Relaxed structures: MgCd2Zn3O6

Films of MgCd2Zn3O6 with (100) faces were cut to different thicknesses. Each has the bulk's composition, and bare surfaces. Indices refer to the conventional cell of the ordered crystal (C2). On the tetragonal axes of the simpler crystal in which Mg and Cd aren't told apart, (100) is of the type {112}. The in-plane lattice was held at the bulk's, and all atoms relaxed.

The (100) surface of MgCd2Zn3O6 (C2), 5.1 Å film, relaxed in PBE:
12
Lattice="6.7594 0 0 0 4.7872 0 0 0 16.3894" pbc="T T F"
Cd 1.706 2.243 6.513
O 6.649 1.232 6.564
O 3.529 1.251 6.607
Zn 5.097 2.252 6.882
Zn 0.026 0.041 8.195
Mg 3.406 0.038 8.195
O 1.718 3.754 8.218
O 5.094 3.754 8.172
Zn 1.715 2.252 9.508
O 0.163 1.232 9.826
O 3.284 1.251 9.782
Cd 5.106 2.243 9.876

The (100) surface of MgCd2Zn3O6 (C2), 10.1 Å film, relaxed in PBE:
24
Lattice="6.7594 0 0 0 4.7872 0 0 0 21.4557" pbc="T T F"
O 6.661 1.186 6.498
Cd 1.694 2.244 6.616
O 3.516 1.243 6.678
Zn 5.117 2.199 6.872
Zn 0.046 0.005 8.098
O 5.099 3.729 8.111
Mg 3.404 0.009 8.201
O 1.73 3.716 8.275
O 0.148 1.265 9.702
O 3.298 1.091 9.896
Zn 1.774 2.428 9.856
Cd 5.051 2.428 9.945
Cd 0.091 0.035 11.511
Zn 3.369 0.034 11.599
O 1.844 3.485 11.559
O 4.994 3.658 11.754
O 3.412 1.323 13.181
O 0.043 1.336 13.345
Mg 1.738 2.402 13.255
Zn 5.096 2.398 13.358
Zn 0.025 4.592 14.584
O 1.626 3.637 14.778
Cd 3.448 4.637 14.84
O 5.241 3.58 14.958

The (100) surface of MgCd2Zn3O6 (C2), 15.2 Å film, relaxed in PBE:
36
Lattice="6.7594 0 0 0 4.7872 0 0 0 26.522" pbc="T T F"
O 6.664 1.174 6.506
Cd 1.69 2.243 6.625
O 3.509 1.235 6.668
Zn 5.114 2.184 6.854
O 5.097 3.724 8.086
Zn 0.047 4.784 8.112
Mg 3.4 0 8.194
O 1.729 3.705 8.29
O 0.152 1.244 9.722
O 3.291 1.085 9.886
Zn 1.767 2.42 9.878
Cd 5.054 2.406 9.9
Cd 0.076 0.035 11.561
Zn 3.364 0.025 11.589
O 1.834 3.487 11.588
O 4.986 3.641 11.702
O 3.406 1.311 13.15
Mg 1.736 2.408 13.261
Zn 5.116 2.388 13.261
O 0.066 1.311 13.372
O 5.245 3.641 14.82
Zn 0.108 0.025 14.933
O 1.639 3.487 14.934
Cd 3.396 0.035 14.961
O 0.181 1.085 16.636
Zn 1.705 2.42 16.644
Cd 5.178 2.406 16.622
O 3.32 1.244 16.8
O 1.743 3.705 18.231
Mg 0.072 0 18.328
O 5.134 3.724 18.436
Zn 3.425 4.784 18.41
Zn 5.118 2.184 19.668
O 6.723 1.235 19.854
Cd 1.782 2.243 19.897
O 3.568 1.174 20.016
